Mn3Co (P4/mmm)

This crystal was derived from Fe3Co (P4/mmm) by replacing Fe by Mn.

How was it computed?
Structure relaxed by PBE in the program Quantum ESPRESSO. Also run on that structure: r2SCAN (VASP). Relaxed separately: the machine-learned potential PET-OMat-S.

Computing times, on virtual CPUs of a shared server
Method | k-points | One run
PBE (Quantum ESPRESSO) | 10×10×14 | 2.7 min on 8 CPUs
r2SCAN (VASP) | 10×10×14 | not given
PET-OMat-S | n/a | under 1 s on 1 CPU
One run is the wall time to compute the 4-atom cell from scratch, at fixed geometry with those k-points, plus any analysis of its bands, orbitals and charges, which differs between methods.

The density of states is a broadened average over interpolated bands, and can be 20% or more from the value at the Fermi level itself. The formation energy's elemental references include antiferromagnetic fcc Mn. The Fermi velocity is from interpolated bands, which at times puts it 10 to 20% too low. Bulk Mn3Co was computed with parallel spins. At its relaxed geometry under PBE, one antiparallel start ends about 70 meV per magnetic atom higher, and no other order was tried.

Where are the atoms?
data_Mn3Co
_symmetry_space_group_name_H-M 'P4/mmm'
_symmetry_Int_Tables_number 123
_cell_length_a 4.049
_cell_length_b 4.049
_cell_length_c 2.849
_cell_angle_alpha 90
_cell_angle_beta 90
_cell_angle_gamma 90
loop_
_atom_site_label
_atom_site_fract_x
_atom_site_fract_y
_atom_site_fract_z
Mn1 0.5 0.5 0
Mn2 0 0.5 0.5
Co1 0 0 0

What is known of its stability?
At 0 K, PET-OMat-S finds no imaginary vibration in a supercell of 64 atoms. In PBE it is unstable against its elements.

What does the calculation predict?
Property | Method and value
Formation energy (eV/atom) | PET-OMat-S gives 0.020
Spin moment per atom (μB) | r2SCAN gives 2.82
Volume per atom (Å³) | PET-OMat-S gives 11.90
Bulk modulus (GPa) | PET-OMat-S gives 137
Density of states at E_F (states/eV per atom) | r2SCAN gives 1.07
Mean Fermi velocity (10⁵ m/s) | r2SCAN gives 2.8

Local-orbital PBEsol in the program CP2K has no result, as it didn't converge within the allowed steps.